Relaxed structures: CaAuAs

In CaAuAs, a fraction x of the As atoms was replaced by P. Every composition used one cell of 12 atoms with 4 of these sites, and the atoms and the lattice relaxed.

CaAuAs (Cmc21), relaxed in PBEsol (our DFT code):
{"group": "Cmc2_1", "cell": {"a": 4.396, "b": 7.58, "c": 7.795}, "sites": [["As", "4a", 0, 0.333, 0.7341], ["Au", "4a", 0, 0.3328, 0.2626], ["Ca", "4a", 0, 0.0008, 0.0006]]}

CaAuAs (Cmc21), relaxed in rev-vdW-DF2 (CP2K):
{"group": "Cmc2_1", "cell": {"a": 4.455, "b": 7.681, "c": 7.873}, "sites": [["As", "4a", 0, 0.1671, 0.2314], ["Au", "4a", 0, 0.1672, 0.7657], ["Ca", "4a", 0, 0.4991, 0.5002]]}

Ca2Au2AsP (C2/m), relaxed in BEEF-vdW (VASP):
{"group": "C2/m", "cell": {"a": 17.786, "b": 4.42, "c": 7.65, "beta": 115.4}, "sites": [["As", "4i", 0.1248, 0.5, 0.2901], ["Au", "4i", 0.1238, 0.5, 0.9441], ["Au", "4i", 0.1261, 0, 0.4742], ["Ca", "2a", 0, 0, 0], ["Ca", "2d", 0, 0.5, 0.5], ["Ca", "4i", 0.2482, 0, 0.2446], ["P", "4i", 0.1255, 0, 0.7964]]}

Ca2Au2AsP (C2/m), relaxed in r2SCAN (our DFT code):
{"group": "C2/m", "cell": {"a": 17.585, "b": 4.337, "c": 7.515, "beta": 115.26}, "sites": [["As", "4i", 0.1249, 0.5, 0.2899], ["Au", "4i", 0.1242, 0.5, 0.9452], ["Au", "4i", 0.1258, 0, 0.4722], ["Ca", "2a", 0, 0, 0], ["Ca", "2d", 0, 0.5, 0.5], ["Ca", "4i", 0.2488, 0, 0.2461], ["P", "4i", 0.1253, 0, 0.7952]]}

Ca2Au2AsP (C2/m), relaxed in rev-vdW-DF2 (CP2K):
{"group": "C2/m", "cell": {"a": 17.542, "b": 4.362, "c": 7.554, "beta": 115.45}, "sites": [["As", "4i", 0.1248, 0.5, 0.2898], ["Au", "4i", 0.124, 0.5, 0.9445], ["Au", "4i", 0.1261, 0, 0.4734], ["Ca", "2a", 0, 0, 0], ["Ca", "2d", 0, 0.5, 0.5], ["Ca", "4i", 0.2488, 0, 0.2457], ["P", "4i", 0.1254, 0, 0.7959]]}

CaAuP (Cmcm), relaxed in PBEsol (our DFT code):
{"group": "Cmcm", "cell": {"a": 4.239, "b": 7.324, "c": 7.827}, "sites": [["Au", "4c", 0, 0.333, 0.75], ["Ca", "4a", 0, 0, 0], ["P", "4c", 0, 0.333, 0.25]]}

CaAuP (Cmcm), relaxed in BEEF-vdW (VASP):
{"group": "Cmcm", "cell": {"a": 4.341, "b": 7.499, "c": 7.988}, "sites": [["Au", "4c", 0, 0.3331, 0.75], ["Ca", "4a", 0, 0, 0], ["P", "4c", 0, 0.3328, 0.25]]}
